Relaxed structures: Cd2Zn4S5Te

In Cd2Zn4S5Te, a fraction x of the Zn atoms was replaced by Hg. Every composition used one cell of 12 atoms with 4 of these sites, and the atoms and the lattice relaxed.

Cd2Zn4S5Te (P3), relaxed in HSE06 (VASP):
{"group": "P3", "cell": {"a": 6.979, "c": 6.558}, "sites": [["Cd", "1a", 0, 0, 0.0086], ["Cd", "1b", "1/3", "2/3", 0.9629], ["S", "1a", 0, 0, 0.3979], ["S", "1c", "2/3", "1/3", 0.3683], ["S", "3d", 0.3516, 0.0287, 0.8657], ["Te", "1b", "1/3", "2/3", 0.39], ["Zn", "1c", "2/3", "1/3", 0.0038], ["Zn", "3d", 0.3396, 0.0347, 0.5071]]}

Cd2Zn3HgS5Te (P1), relaxed in PBEsol (VASP):
12
Lattice="-3.4837 -6.0964 0.0077 6.9622 0.003 -0.024 -0.0226 0.0046 6.5672" pbc="T T T"
Zn 0.027 -4.102 0.017
Cd -3.45 -6.063 0.051
S 0.056 -4.204 2.371
Te 3.294 -2.023 2.519
S 3.531 -5.948 2.561
Zn -1.244 -5.861 3.347
Zn 2.166 -4.244 3.338
Hg -1.003 -2.072 3.293
S -1.129 -5.915 5.667
S 2.146 -4.122 5.659
S -1.033 -2.144 5.865
Cd 3.441 -2.03 6.3

Cd2Zn3HgS5Te (P1), relaxed in r2SCAN (VASP):
12
Lattice="-3.5078 -6.1489 0.0093 7.0105 0.003 -0.027 -0.0254 0.0046 6.6106" pbc="T T T"
Zn 0.033 -4.138 0.02
Cd -3.471 -6.112 0.053
S 0.055 -4.247 2.387
Te 3.31 -2.042 2.533
S 3.553 -5.995 2.583
Hg -1.021 -2.093 3.316
Zn -1.256 -5.913 3.367
Zn 2.177 -4.282 3.356
S -1.135 -5.957 5.701
S 2.156 -4.159 5.691
S -1.035 -2.165 5.915
Cd 3.464 -2.045 6.332

Cd2Zn2Hg2S5Te (P1), relaxed in PBEsol (VASP):
12
Lattice="-3.5919 -6.1409 0.0154 7.1134 0.0406 0.0104 0.0098 -0.0224 6.7115" pbc="T T T"
Cd 3.468 -6.087 0.083
Hg 0.004 -4.018 0.104
Te 3.64 -2.194 2.548
S 0.066 -3.975 2.641
S 6.962 0.011 2.604
Hg -1.289 -6.042 3.382
Zn 2.242 -4.256 3.432
Zn -0.988 -2.044 3.42
S 2.325 -4.124 5.747
S -1.134 -2.034 5.735
S -1.262 -6.07 5.95
Cd 3.564 -2.049 6.47

Cd2Zn2Hg2S5Te (P1), relaxed in r2SCAN (VASP):
12
Lattice="-3.6268 -6.1888 0.0165 7.1718 0.0472 0.0125 0.0118 -0.0247 6.7666" pbc="T T T"
Cd 3.486 -6.128 0.087
Hg -0.004 -4.047 0.118
Te 3.675 -2.213 2.565
S 7.013 0.013 2.63
S 0.074 -3.997 2.673
Hg -1.298 -6.097 3.403
Zn 2.266 -4.286 3.468
Zn -0.998 -2.059 3.455
S 2.337 -4.153 5.791
S -1.145 -2.05 5.778
S -1.281 -6.113 6.001
Cd 3.589 -2.062 6.515

Cd2ZnHg3S5Te (P1), relaxed in PBEsol (VASP):
12
Lattice="-3.625 -6.2037 -0.0147 7.2474 0.0015 0.0344 0.0324 -0.0027 6.794" pbc="T T T"
Hg -0.035 -4.081 0.06
Cd 7.215 -0.039 0.075
S -0.049 -4.012 2.614
Te 3.816 -2.072 2.556
S -0.05 -0.14 2.583
Hg -1.288 -6.097 3.426
Hg 2.349 -4.258 3.442
Zn -0.972 -2.069 3.467
S -1.14 -2.054 5.782
S -1.235 -6.156 5.988
S 2.408 -4.189 6.004
Cd 3.67 -2.065 6.549

Cd2ZnHg3S5Te (P1), relaxed in r2SCAN (VASP):
12
Lattice="-3.6586 -6.2502 -0.017 7.3146 0.0015 0.0395 0.0371 -0.003 6.8499" pbc="T T T"
Hg -0.035 -4.115 0.066
Cd 7.281 -0.043 0.079
S -0.05 -4.032 2.642
Te 3.857 -2.087 2.578
S -0.05 -0.144 2.605
Hg -1.297 -6.148 3.45
Hg 2.371 -4.284 3.469
Zn -0.979 -2.078 3.499
S -1.145 -2.071 5.823
S -1.244 -6.204 6.039
S 2.434 -4.223 6.057
Cd 3.71 -2.083 6.599

Cd2Hg4S5Te (P3), relaxed in PBEsol (VASP):
{"group": "P3", "cell": {"a": 7.314, "c": 6.905}, "sites": [["Cd", "1a", 0, 0, 0.0034], ["Cd", "1b", "1/3", "2/3", 0.9611], ["Hg", "1c", "2/3", "1/3", 0.0056], ["Hg", "3d", 0.3324, 0.022, 0.5092], ["S", "1a", 0, 0, 0.3722], ["S", "1c", "2/3", "1/3", 0.3762], ["S", "3d", 0.3316, 0.0061, 0.8785], ["Te", "1b", "1/3", "2/3", 0.3683]]}

Cd2Hg4S5Te (P3), relaxed in r2SCAN (VASP):
{"group": "P3", "cell": {"a": 7.376, "c": 6.965}, "sites": [["Cd", "1a", 0, 0, 0.0037], ["Cd", "1b", "1/3", "2/3", 0.9607], ["Hg", "1c", "2/3", "1/3", 0.0056], ["Hg", "3d", 0.3324, 0.0217, 0.5091], ["S", "1a", 0, 0, 0.3722], ["S", "1c", "2/3", "1/3", 0.3763], ["S", "3d", 0.3313, 0.0059, 0.8786], ["Te", "1b", "1/3", "2/3", 0.3685]]}
